Relaxed structures: PdGa

Films of PdGa with (001) faces were cut to different thicknesses. Each has the bulk's composition, and bare surfaces. The in-plane lattice was held at the bulk's, and all atoms relaxed.

The (001) surface of PdGa (P213), 7.3 Å film, relaxed in r2SCAN:
12
Lattice="4.9033 0 0 0 4.9033 0 0 0 18.9257" pbc="T T F"
Ga 1.803 0.736 6.684
Pd 4.207 1.612 6.709
Ga 4.132 4.047 7.331
Pd 1.691 3.165 7.483
Pd 0.695 0.689 9.039
Ga 3.164 1.715 9.066
Ga 0.712 3.188 9.86
Pd 3.147 4.214 9.887
Pd 4.142 1.738 11.442
Ga 1.681 0.856 11.595
Pd 1.755 3.292 12.216
Ga 4.255 4.167 12.242

The (001) surface of PdGa (P213), 7.3 Å film, relaxed in PBEsol:
12
Lattice="4.8788 0 0 0 4.8788 0 0 0 18.9257" pbc="T T F"
Ga 1.797 0.748 6.686
Pd 4.196 1.628 6.728
Ga 4.109 4.051 7.338
Pd 1.683 3.163 7.496
Pd 0.688 0.684 9.04
Ga 3.142 1.709 9.068
Ga 0.702 3.17 9.858
Pd 3.127 4.195 9.886
Pd 4.123 1.716 11.43
Ga 1.67 0.828 11.587
Pd 1.756 3.25 12.198
Ga 4.236 4.13 12.239

The (001) surface of PdGa (P213), 9.8 Å film, relaxed in r2SCAN:
16
Lattice="4.9033 0 0 0 4.9033 0 0 0 21.3653" pbc="T T F"
Ga 1.843 0.767 6.689
Pd 4.24 1.645 6.699
Ga 4.172 4.076 7.316
Pd 1.739 3.198 7.499
Pd 0.716 0.71 9.013
Ga 3.212 1.749 9.059
Ga 0.757 3.228 9.884
Pd 3.167 4.24 9.937
Pd 4.188 1.788 11.429
Ga 1.694 0.776 11.481
Ga 4.143 4.201 12.306
Pd 1.736 3.162 12.352
Pd 0.713 0.747 13.866
Ga 3.183 1.625 14.049
Ga 0.608 3.218 14.677
Pd 3.115 4.097 14.666

The (001) surface of PdGa (P213), 9.8 Å film, relaxed in PBEsol:
16
Lattice="4.8788 0 0 0 4.8788 0 0 0 21.3653" pbc="T T F"
Ga 1.835 0.769 6.694
Pd 4.228 1.651 6.724
Ga 4.149 4.069 7.336
Pd 1.732 3.185 7.518
Pd 0.711 0.699 9.02
Ga 3.191 1.731 9.067
Ga 0.752 3.201 9.889
Pd 3.151 4.21 9.939
Pd 4.168 1.77 11.426
Ga 1.687 0.762 11.477
Pd 1.728 3.139 12.345
Ga 4.127 4.17 12.298
Pd 0.708 0.746 13.848
Ga 3.169 1.629 14.03
Pd 3.091 4.09 14.641
Ga 0.604 3.209 14.671

The (001) surface of PdGa (P213), 12.2 Å film, relaxed in r2SCAN:
20
Lattice="4.9033 0 0 0 4.9033 0 0 0 23.805" pbc="T T F"
Ga 1.826 0.736 6.689
Pd 4.223 1.618 6.688
Ga 4.148 4.043 7.33
Pd 1.718 3.167 7.503
Pd 0.694 0.676 9.004
Ga 3.196 1.708 9.048
Ga 0.733 3.201 9.892
Pd 3.134 4.202 9.954
Pd 4.169 1.753 11.41
Ga 1.658 0.752 11.466
Ga 4.109 4.151 12.339
Pd 1.718 3.151 12.395
Pd 0.683 0.701 13.851
Ga 3.185 1.702 13.913
Ga 0.744 3.195 14.757
Pd 3.146 4.228 14.801
Pd 4.17 1.737 16.302
Ga 1.697 0.86 16.475
Pd 1.771 3.286 17.117
Ga 4.278 4.168 17.116

The (001) surface of PdGa (P213), 12.2 Å film, relaxed in PBEsol:
20
Lattice="4.8788 0 0 0 4.8788 0 0 0 23.805" pbc="T T F"
Ga 1.818 0.75 6.701
Pd 4.211 1.634 6.719
Ga 4.125 4.047 7.354
Pd 1.71 3.165 7.525
Pd 0.69 0.676 9.017
Ga 3.174 1.702 9.063
Ga 0.728 3.186 9.902
Pd 3.119 4.183 9.96
Pd 4.148 1.743 11.414
Ga 1.65 0.747 11.468
Ga 4.089 4.131 12.337
Pd 1.709 3.135 12.391
Pd 0.68 0.696 13.845
Ga 3.168 1.693 13.903
Ga 0.734 3.177 14.742
Pd 3.129 4.203 14.788
Pd 4.149 1.714 16.28
Ga 1.686 0.832 16.451
Pd 1.771 3.245 17.086
Ga 4.257 4.129 17.104

The (001) surface of PdGa (P213), 14.6 Å film, relaxed in r2SCAN:
24
Lattice="4.9033 0 0 0 4.9033 0 0 0 26.2446" pbc="T T F"
Ga 1.852 0.759 6.68
Pd 4.248 1.64 6.681
Ga 4.176 4.066 7.322
Pd 1.745 3.189 7.499
Pd 0.718 0.696 8.996
Ga 3.219 1.73 9.045
Ga 0.759 3.224 9.889
Pd 3.158 4.227 9.952
Pd 4.197 1.776 11.405
Ga 1.682 0.775 11.463
Ga 4.142 4.168 12.333
Pd 1.754 3.171 12.405
Pd 0.698 0.719 13.84
Ga 3.213 1.716 13.911
Ga 0.769 3.227 14.781
Pd 3.158 4.227 14.84
Pd 4.197 1.775 16.293
Ga 1.693 0.773 16.356
Pd 1.734 3.148 17.248
Ga 4.136 4.182 17.2
Pd 0.707 0.737 18.746
Ga 3.179 1.615 18.923
Ga 0.599 3.21 19.565
Pd 3.107 4.092 19.564

The (001) surface of PdGa (P213), 14.6 Å film, relaxed in PBEsol:
24
Lattice="4.8788 0 0 0 4.8788 0 0 0 26.2446" pbc="T T F"
Ga 1.843 0.765 6.699
Pd 4.235 1.648 6.718
Ga 4.152 4.061 7.352
Pd 1.736 3.179 7.528
Pd 0.713 0.689 9.016
Ga 3.198 1.717 9.064
Ga 0.753 3.201 9.905
Pd 3.143 4.2 9.964
Pd 4.175 1.759 11.415
Ga 1.674 0.764 11.471
Ga 4.121 4.141 12.339
Pd 1.743 3.15 12.407
Pd 0.696 0.71 13.838
Ga 3.197 1.701 13.906
Ga 0.765 3.203 14.774
Pd 3.144 4.198 14.83
Ga 1.686 0.762 16.34
Pd 4.175 1.76 16.28
Pd 1.726 3.129 17.229
Ga 4.121 4.156 17.181
Pd 0.704 0.74 18.717
Ga 3.166 1.622 18.892
Ga 0.597 3.204 19.546
Pd 3.083 4.087 19.526
